Crystal record: MgAuP (P3m1)

The starting structure is a calculated one from the Alexandria database (agm003100249).

Method
PBEsol: plane-wave DFT (our DFT code), gave the structure
MACE-MPA-0: machine-learned potential, relaxed for itself

Computing times, on virtual CPUs of a shared AMD EPYC server
Method | k-points | One run
PBEsol (our DFT code) | 10×10×4 | 37 s on 1 CPU
r2SCAN (VASP) | 10×10×4 | not given
HSE06 (VASP) | 6×6×3 | not given
HISS+SOC (our DFT code) | 6×6×3 | 4.2 min on 6 CPUs
MACE-MPA-0 | n/a | under 1 s on 1 CPU
One run is the wall time to compute the 6-atom cell from scratch, at fixed geometry with those k-points, plus any analysis of its bands, orbitals and charges, which differs between methods.

The formation energy's elemental references include orthorhombic P. The density of states is a broadened average over interpolated bands, and can be 20% or more from the value at the Fermi level itself.

Structure
The crystal is trigonal (P3m1). Its primitive cell in POSCAR format:
MgAuP
1.0
4.1175 0 0
-2.0588 3.5659 0
0 0 8.0784
Mg P Au
2 2 2
Direct
0 0 0.993
0.3333 0.6667 0.2963
0.6667 0.3333 0.1172
0.6667 0.3333 0.5302
0 0 0.5013
0.6667 0.3333 0.8178

Stability
At 0 K, PBEsol finds no imaginary vibration at the zone centre.

Properties
Property | PBEsol | MACE-MPA-0
Formation energy (eV/atom) | −0.370 | −0.359
Volume per atom (Å³) | 19.77 | 20.53
Bulk modulus (GPa) | 78 | 71
Density of states at E_F (states/eV per atom) | 0.20 | n/a
Shear modulus (GPa) | 19 | 17
Highest phonon at Γ (cm⁻¹) | 342 | 303

It has no band gap in PBEsol.